Relaxed structures: MoS2

One point defect at a time was put into a sheet of strained MoS2: S vacancy; Mo vacancy; S-on-Mo antisite. The perfect cell has 36 atoms. Its lattice was held, and the atoms relaxed.

A sheet of MoS2, under -2.4% of biaxial strain in its plane, relaxed in PBE (Quantum ESPRESSO):
36
Lattice="-9.3198 5.3808 0 0 -10.7616 0 0 0 16.1307" pbc="T T F"
S -3.107 -7.174 6.477
S 0 -7.174 6.477
S -7.767 -4.484 6.477
S -4.66 -4.484 6.477
S -1.553 -4.484 6.477
S -6.213 -1.794 6.477
S -3.107 -1.794 6.477
S 0 -1.794 6.477
S -7.767 0.897 6.477
S -4.66 0.897 6.477
S -1.553 0.897 6.477
S -6.213 3.587 6.477
Mo 0 -8.968 8.065
Mo -4.66 -6.278 8.065
Mo -1.553 -6.278 8.065
Mo -6.213 -3.587 8.065
Mo -3.107 -3.587 8.065
Mo 0 -3.587 8.065
Mo -7.767 -0.897 8.065
Mo -4.66 -0.897 8.065
Mo -1.553 -0.897 8.065
Mo -6.213 1.794 8.065
Mo -3.107 1.794 8.065
Mo -7.767 4.484 8.065
S -3.107 -7.174 9.654
S 0 -7.174 9.654
S -7.767 -4.484 9.654
S -4.66 -4.484 9.654
S -1.553 -4.484 9.654
S -6.213 -1.794 9.654
S -3.107 -1.794 9.654
S 0 -1.794 9.654
S -7.767 0.897 9.654
S -4.66 0.897 9.654
S -1.553 0.897 9.654
S -6.213 3.587 9.654

A neutral S vacancy in a sheet of MoS2, under -2.4% of biaxial strain in its plane, 36-atom cell, relaxed in PBE (Quantum ESPRESSO):
35
Lattice="-9.3198 5.3808 0 0 -10.7616 0 0 0 16.1307" pbc="T T F"
S -7.767 -4.484 6.391
S -1.552 -9.847 6.467
S -3.104 -7.176 6.506
S -0.014 -7.185 6.467
S -4.662 -4.466 6.467
S -1.553 -4.484 6.51
S -6.199 -1.804 6.467
S -3.109 -1.795 6.506
S -7.767 0.899 6.506
S -4.66 0.897 6.51
S -9.304 3.58 6.467
S -6.229 3.58 6.467
Mo -7.767 -6.219 8.003
Mo -9.269 -3.616 8.003
Mo -6.264 -3.616 8.003
Mo -3.098 -8.969 8.092
Mo -4.685 -6.263 8.062
Mo -1.549 -6.284 8.092
Mo -3.115 -3.588 8.092
Mo -7.767 -0.926 8.062
Mo -4.664 -0.904 8.092
Mo -1.528 -0.882 8.062
Mo -9.316 1.801 8.092
Mo -6.217 1.801 8.092
S -1.464 -9.862 9.642
S -6.261 -7.098 9.642
S -4.749 -4.481 9.642
S -9.278 -1.873 9.642
S -6.255 -1.873 9.642
S -9.272 3.663 9.642
S -3.125 -7.164 9.667
S -1.553 -4.484 9.683
S -3.088 -1.783 9.667
S -7.767 0.875 9.667
S -4.66 0.897 9.683

A neutral Mo vacancy in a sheet of MoS2, under -2.4% of biaxial strain in its plane, 36-atom cell, relaxed in PBE (Quantum ESPRESSO):
35
Lattice="-9.3198 5.3808 0 0 -10.7616 0 0 0 16.1307" pbc="T T F"
S -6.204 -7.177 6.483
S -3.078 -7.191 6.479
S 0 -7.167 6.475
S -7.761 -4.487 6.475
S -4.654 -4.491 6.483
S -1.551 -4.475 6.483
S -6.242 -1.81 6.479
S -3.115 -1.796 6.483
S 0 -1.76 6.479
S -7.769 0.906 6.483
S -4.666 0.89 6.483
S -1.559 0.893 6.475
Mo -4.64 -6.289 8.065
Mo -1.515 -6.292 8.065
Mo -7.76 -6.237 8.065
Mo -6.245 -3.613 8.065
Mo -3.107 -3.587 8.065
Mo 0 -3.564 8.065
Mo -7.805 -0.912 8.065
Mo -4.68 -0.908 8.065
Mo -1.56 -0.856 8.065
Mo -6.213 1.794 8.065
Mo -3.075 1.768 8.065
S -6.204 -7.177 9.647
S -4.654 -4.491 9.647
S -1.551 -4.475 9.647
S -3.115 -1.796 9.647
S -7.769 0.906 9.647
S -4.666 0.89 9.647
S -3.078 -7.191 9.652
S 0 -7.167 9.655
S -7.761 -4.487 9.655
S -6.242 -1.81 9.652
S 0 -1.76 9.652
S -1.559 0.893 9.655

A neutral S-on-Mo antisite in a sheet of MoS2, under -2.4% of biaxial strain in its plane, 36-atom cell, relaxed in PBE (Quantum ESPRESSO):
36
Lattice="-9.3198 5.3808 0 0 -10.7616 0 0 0 16.1307" pbc="T T F"
S -3.092 -7.186 6.466
S -7.714 -4.517 6.514
S -4.629 -4.507 6.468
S -1.541 -4.47 6.466
S -6.215 -1.818 6.48
S -3.122 -1.821 6.468
S -9.284 -1.729 6.471
S -1.594 0.829 6.471
S -7.753 0.919 6.468
S -4.669 0.874 6.466
S -9.302 3.597 6.48
S -6.18 3.567 6.468
S -0.6 -8.625 8.064
Mo -7.719 -6.284 8.064
Mo -4.639 -6.293 8.064
Mo -1.548 -6.232 8.064
Mo -6.187 -3.63 8.064
Mo -3.095 -3.603 8.064
Mo -1.567 -0.957 8.064
Mo -7.724 -0.859 8.064
Mo -4.663 -0.916 8.064
Mo -9.308 1.801 8.064
Mo -6.196 1.787 8.064
Mo -3.146 1.762 8.064
S -7.714 -4.517 9.614
S -6.215 -1.818 9.649
S -9.302 3.597 9.649
S -3.092 -7.186 9.662
S -4.629 -4.507 9.66
S -1.541 -4.47 9.663
S -3.122 -1.821 9.66
S -9.284 -1.729 9.657
S -1.594 0.829 9.657
S -7.753 0.919 9.66
S -4.669 0.874 9.663
S -6.18 3.567 9.66
